Tetragonal RePd2Co from first principles

RePd2Co was built from MnFe2Co (I4/mmm) by replacing Fe by Pd, then replacing Mn by Re.

Method
PBEsol: plane-wave DFT (VASP), gave the structure
HSE06: hybrid DFT (our DFT code), at the PBEsol geometry
PET-OMat-S: machine-learned potential, relaxed for itself
r2SCAN: meta-GGA DFT (our DFT code), relaxed for itself

Computing times, on virtual CPUs of a shared AMD EPYC server
Method | k-points | One run
PBEsol (VASP) | 13×13×13 | not given
r2SCAN (our DFT code) | 13×13×13 | 34 s on 1 CPU
HSE06 (our DFT code) | 11×11×11 | 50 s on 8 CPUs
HSE12 (our DFT code) | 11×11×11 | 39 s on 8 CPUs
PET-OMat-S | n/a | under 1 s on 1 CPU
PBEsol+DMFT (w2dynamics) | 18×18×18 | not given
One run is the wall time to compute the 4-atom cell from scratch, at fixed geometry with those k-points, plus any analysis of its bands, orbitals and charges, which differs between methods. DMFT's k-points and times are for primitive cells, which can have fewer atoms, and one run covers its bands and all the iterations of its loop.

A machine-learned potential finds that this structure, once disturbed, distorts and gains at least 7 meV per atom. The properties listed below are for a state with no moment on Co. The Fermi velocity is from interpolated bands, which at times puts it 10 to 20% too low. HSE06 tends to make a metal's bands too wide and its moments too large, so a GGA is often nearer to measurement. The density of states is a broadened average over interpolated bands, and can be 20% or more from the value at the Fermi level itself.

Structure
The crystal is tetragonal, I4/mmm (No. 139), with a = 3.673 Å, c = 7.841 Å. Its sites are Re 2a (0, 0, 0); Pd 4d (0, 1/2, 1/4); Co 2b (0, 0, 1/2).

Properties
Property | PBEsol | HSE06 | PET-OMat-S | r2SCAN
Volume per atom (Å³) | 13.23 | n/a | 13.83 | 13.44
Bulk modulus (GPa) | n/a | n/a | 222 | 273
Density of states at E_F (states/eV per atom) | 0.97 | 0.56 | n/a | 0.91
Shear modulus (GPa) | n/a | n/a | 102 | 114
Debye temperature from elasticity (K) | n/a | n/a | 377 | 398
Highest phonon at Γ (cm⁻¹) | 275 | n/a | 252 | 275
Mean Fermi velocity (10⁵ m/s) | 3.3 | 5.1 | n/a | 3.5

It has no band gap in PBEsol, and the states at the Fermi level are mainly Co d, Re d and Pd d. It has none in HSE06 or HSE12 either. Dynamical mean-field theory (PBEsol+DMFT in w2dynamics; U = 7.3 eV and J = 0.88 eV on Co d; U = 5.1 eV and J = 0.7 eV on Pd d) describes the paramagnet at 600 K. Such results depend on U and J. The paramagnet is a Fermi liquid. It has a mass enhancement of 1.3 and no large unscreened d moment.

Stability
At 0 K, PBEsol finds no imaginary vibration at the zone centre, though r2SCAN finds it unstable, with imaginary vibration at the zone centre (down to 50i cm⁻¹).